Relaxed structures: Nb2Cu

In Nb2Cu, a fraction x of the Cu atoms was replaced by Ag. Every composition used one cell of 12 atoms with 4 of these sites, and the atoms and the lattice relaxed.

Nb2Cu (P4/nmm), relaxed in PBEsol (our DFT code):
{"group": "P4/nmm", "origin": 2, "cell": {"a": 3.242, "c": 8.957}, "sites": [["Cu", "2c", 0.25, 0.25, 0.5681], ["Nb", "2c", 0.25, 0.25, 0.2721], ["Nb", "2c", 0.25, 0.25, 0.9105]]}

Nb2Cu (P4/nmm), relaxed in vdW-DF3-opt1 (Quantum ESPRESSO):
{"group": "P4/nmm", "origin": 2, "cell": {"a": 3.249, "c": 8.954}, "sites": [["Cu", "2c", 0.25, 0.25, 0.5683], ["Nb", "2c", 0.25, 0.25, 0.2723], ["Nb", "2c", 0.25, 0.25, 0.9104]]}

Nb2Cu (P4/nmm), relaxed in HSEsol (our DFT code):
{"group": "P4/nmm", "origin": 2, "cell": {"a": 3.239, "c": 8.961}, "sites": [["Cu", "2c", 0.25, 0.25, 0.5678], ["Nb", "2c", 0.25, 0.25, 0.271], ["Nb", "2c", 0.25, 0.25, 0.9111]]}

Nb8Cu3Ag (I4mm), relaxed in r2SCAN (our DFT code):
{"group": "I4mm", "cell": {"a": 4.653, "c": 18.299}, "sites": [["Ag", "2a", 0, 0, 0.9677], ["Cu", "2a", 0, 0, 0.4648], ["Cu", "4b", 0, 0.5, 0.037], ["Nb", "2a", 0, 0, 0.1181], ["Nb", "2a", 0, 0, 0.2937], ["Nb", "2a", 0, 0, 0.6136], ["Nb", "2a", 0, 0, 0.7929], ["Nb", "4b", 0, 0.5, 0.2052], ["Nb", "4b", 0, 0.5, 0.3824]]}

Nb4CuAg (P4mm), relaxed in PBEsol (our DFT code):
{"group": "P4mm", "cell": {"a": 3.277, "c": 9.219}, "sites": [["Ag", "1b", 0.5, 0.5, 0.4333], ["Cu", "1a", 0, 0, 0.5808], ["Nb", "1a", 0, 0, 0.257], ["Nb", "1a", 0, 0, 0.9105], ["Nb", "1b", 0.5, 0.5, 0.0831], ["Nb", "1b", 0.5, 0.5, 0.7353]]}

Nb4CuAg (P4mm), relaxed in vdW-DF3-opt1 (Quantum ESPRESSO):
{"group": "P4mm", "cell": {"a": 3.285, "c": 9.234}, "sites": [["Ag", "1b", 0.5, 0.5, 0.4331], ["Cu", "1a", 0, 0, 0.5815], ["Nb", "1a", 0, 0, 0.2566], ["Nb", "1a", 0, 0, 0.9104], ["Nb", "1b", 0.5, 0.5, 0.0831], ["Nb", "1b", 0.5, 0.5, 0.7353]]}

Nb4CuAg (P4mm), relaxed in r2SCAN (our DFT code):
{"group": "P4mm", "cell": {"a": 3.305, "c": 9.297}, "sites": [["Ag", "1b", 0.5, 0.5, 0.4334], ["Cu", "1a", 0, 0, 0.5814], ["Nb", "1a", 0, 0, 0.2563], ["Nb", "1a", 0, 0, 0.9103], ["Nb", "1b", 0.5, 0.5, 0.0832], ["Nb", "1b", 0.5, 0.5, 0.7354]]}

Nb4CuAg (P4mm), relaxed in HSEsol (our DFT code):
{"group": "P4mm", "cell": {"a": 3.278, "c": 9.198}, "sites": [["Ag", "1b", 0.5, 0.5, 0.4332], ["Cu", "1a", 0, 0, 0.5803], ["Nb", "1a", 0, 0, 0.2557], ["Nb", "1a", 0, 0, 0.9108], ["Nb", "1b", 0.5, 0.5, 0.0829], ["Nb", "1b", 0.5, 0.5, 0.7371]]}

Nb4CuAg (P4mm), relaxed in HSE06 (our DFT code):
{"group": "P4mm", "cell": {"a": 3.305, "c": 9.282}, "sites": [["Ag", "1b", 0.5, 0.5, 0.4326], ["Cu", "1a", 0, 0, 0.5813], ["Nb", "1a", 0, 0, 0.2541], ["Nb", "1a", 0, 0, 0.911], ["Nb", "1b", 0.5, 0.5, 0.0828], ["Nb", "1b", 0.5, 0.5, 0.7382]]}

Nb8CuAg3 (I4mm), relaxed in r2SCAN (our DFT code):
{"group": "I4mm", "cell": {"a": 4.714, "c": 18.769}, "sites": [["Ag", "2a", 0, 0, 0.0384], ["Ag", "4b", 0, 0.5, 0.4638], ["Cu", "2a", 0, 0, 0.5421], ["Nb", "2a", 0, 0, 0.2071], ["Nb", "2a", 0, 0, 0.3777], ["Nb", "2a", 0, 0, 0.7059], ["Nb", "2a", 0, 0, 0.8756], ["Nb", "4b", 0, 0.5, 0.121], ["Nb", "4b", 0, 0.5, 0.2919]]}

Nb2Ag (P4/nmm), relaxed in PBEsol (our DFT code):
{"group": "P4/nmm", "origin": 2, "cell": {"a": 3.321, "c": 9.415}, "sites": [["Ag", "2c", 0.25, 0.25, 0.4216], ["Nb", "2c", 0.25, 0.25, 0.0843], ["Nb", "2c", 0.25, 0.25, 0.7483]]}

Nb2Ag (P4/nmm), relaxed in HSEsol (our DFT code):
{"group": "P4/nmm", "origin": 2, "cell": {"a": 3.319, "c": 9.403}, "sites": [["Ag", "2c", 0.25, 0.25, 0.5786], ["Nb", "2c", 0.25, 0.25, 0.2501], ["Nb", "2c", 0.25, 0.25, 0.916]]}
